Crystal record: Mg3PtSi3Ge2 (P-62m)

Mg3PtSi3Ge2 was derived from Mg3PtGa3Ge2 (P-62m) by replacing Ga by Si.

Our DFT code relaxed the cell in r2SCAN, with our DFT code's soft PAW datasets, plane waves to 500 eV, Gaussian smearing of 0.1 eV. A copy was also relaxed with PBEsol (our DFT code), the machine-learned potential PET-OMAD-S and r2SCAN-L (VASP).

Computing times, on virtual CPUs of a shared AMD EPYC server
Method | k-points | One run
r2SCAN (our DFT code) | 5×5×8 | 37 s on 1 CPU
PBEsol (our DFT code) | 5×5×8 | 33 s on 1 CPU
r2SCAN-L (VASP) | 5×5×8 | not given
r2SCAN+rVV10 (our DFT code) | 5×5×8 | 28 s on 1 CPU
HISS (our DFT code) | 5×5×8 | 66 s on 4 CPUs
HSE06 (our DFT code) | 5×5×8 | 70 s on 4 CPUs
PET-OMAD-S | n/a | under 1 s on 1 CPU
One run is the wall time to compute the 9-atom cell from scratch, at fixed geometry with those k-points, plus any analysis of its bands, orbitals and charges, which differs between methods.

r2SCAN-L is an orbital-free form of r2SCAN, which takes the density's Laplacian in place of the kinetic energy density. The density of states is a broadened average over interpolated bands, and can be 20% or more from the value at the Fermi level itself.

Property | Method and value
Formation energy (eV/atom) | r2SCAN gives −0.166, PBEsol gives −0.239, PET-OMAD-S gives −0.249, r2SCAN-L gives −0.090
Volume per atom (Å³) | r2SCAN gives 17.09, PBEsol gives 17.00, PET-OMAD-S gives 16.97, r2SCAN-L gives 17.18
Bulk modulus (GPa) | PET-OMAD-S gives 81
Density of states at E_F (states/eV per atom) | r2SCAN gives 0.28, PBEsol gives 0.32, r2SCAN-L gives 0.32
Highest phonon at Γ (cm⁻¹) | PBEsol gives 324, PET-OMAD-S gives 310

It has no band gap in r2SCAN. It has none in HISS or HSE06 either.

At 0 K, PBEsol finds an imaginary vibration in a supercell of 108 atoms, which may only come from too few k-points.

data_Mg3PtSi3Ge2
_symmetry_space_group_name_H-M 'P-62m'
_symmetry_Int_Tables_number 189
_cell_length_a 6.657
_cell_length_b 6.657
_cell_length_c 4.007
_cell_angle_alpha 90
_cell_angle_beta 90
_cell_angle_gamma 120
loop_
_atom_site_label
_atom_site_fract_x
_atom_site_fract_y
_atom_site_fract_z
Mg1 0 0.5932 0
Si1 0 0.2366 0.5
Ge1 0.3333 0.6667 0.5
Pt1 0 0 0